Relaxed structures: In2Si2O7

In In2Si2O7, one Si atom in 6 was replaced by Ge, Sb or Bi. All runs used one cell of 33 atoms, in which the atoms and the lattice relaxed.

Ge substituting for Si in In2Si2O7 (C2/m), 1 in 6, relaxed in PBEsol (VASP):
33
Lattice="-5.5968 0 -4.6612 -4.3604 -4.3457 4.6524 -4.3604 4.3457 4.6524" pbc="T T T"
Ge -4.457 0 -2.763
O -6.131 0 -2.313
Si -7.69 0 -1.916
O -3.678 0 -1.206
O -7.988 -1.361 -1.044
O -7.988 1.361 -1.044
In -6.623 -2.66 -0.039
In -6.623 2.66 -0.039
O -8.567 -2.874 0.974
O -5.305 -1.364 1.014
O -5.305 1.364 1.014
O -8.567 2.874 0.974
O -9.559 0 1.318
O -2.917 0 1.333
Si -5.6 0 1.892
O -7.169 0 2.297
Si -8.728 0 2.731
O -11.457 0 3.336
O -4.809 0 3.328
O -5.684 -2.985 3.644
O -9.011 -1.355 3.635
O -9.011 1.355 3.635
O -5.684 2.985 3.644
In -4.368 -1.65 4.633
In -4.368 1.65 4.633
In -7.674 -2.66 4.695
In -7.674 2.66 4.695
O -6.341 -1.354 5.674
O -6.341 1.354 5.674
O -10.652 0 5.993
Si -6.651 0 6.561
O -8.236 0 6.916
Si -9.79 0 7.402

Sb substituting for Si in In2Si2O7 (C2/m), 1 in 6, spin-polarized, relaxed in PBEsol (VASP):
33
Lattice="-5.5225 0 -4.6232 -4.3715 -4.4263 4.696 -4.3715 4.4263 4.696" pbc="T T T"
Sb -4.394 0 -2.914
Si -7.639 0 -1.823
O -6.011 0 -1.808
O -3.516 0 -1.191
O -7.999 -1.407 -1.051
O -7.999 1.407 -1.051
In -6.57 -2.667 -0.048
In -6.57 2.667 -0.048
O -5.265 -1.361 1.037
O -5.265 1.361 1.037
O -8.391 -2.572 1.198
O -8.391 2.572 1.198
O -2.737 0 1.297
O -9.593 0 1.436
Si -5.602 0 1.905
O -7.158 0 2.345
Si -8.707 0 2.815
O -4.789 0 3.329
O -11.539 0 3.465
O -5.64 -3.048 3.695
O -8.991 -1.346 3.748
O -8.991 1.346 3.748
O -5.64 3.048 3.695
In -4.39 -1.636 4.658
In -4.39 1.636 4.658
In -7.658 -2.727 4.765
In -7.658 2.727 4.765
O -6.37 -1.358 5.71
O -6.37 1.358 5.71
O -10.752 0 6.078
Si -6.716 0 6.591
O -8.322 0 6.867
Si -9.835 0 7.49

Bi substituting for Si in In2Si2O7 (C2/m), 1 in 6, spin-polarized, relaxed in PBEsol (VASP):
33
Lattice="-5.5149 0 -4.6327 -4.3911 -4.4376 4.7384 -4.3911 4.4376 4.7384" pbc="T T T"
Bi -4.459 0 -2.915
Si -7.665 0 -1.772
O -6.045 0 -1.579
O -8.049 -1.433 -1.063
O -3.442 0 -1.149
O -8.049 1.433 -1.063
In -6.573 -2.672 -0.043
In -6.573 2.672 -0.043
O -5.27 -1.364 1.061
O -5.27 1.364 1.061
O -8.383 -2.507 1.183
O -8.383 2.507 1.183
O -2.664 0 1.318
O -9.627 0 1.475
Si -5.63 0 1.917
O -7.185 0 2.36
Si -8.732 0 2.852
O -4.816 0 3.341
O -11.555 0 3.516
O -5.637 -3.062 3.745
O -5.637 3.062 3.745
O -9.008 -1.352 3.787
O -9.008 1.352 3.787
In -4.423 -1.62 4.678
In -4.423 1.62 4.678
In -7.677 -2.741 4.839
In -7.677 2.741 4.839
O -6.4 -1.353 5.758
O -6.4 1.353 5.758
O -10.755 0 6.136
Si -6.749 0 6.652
O -8.347 0 6.956
Si -9.874 0 7.566
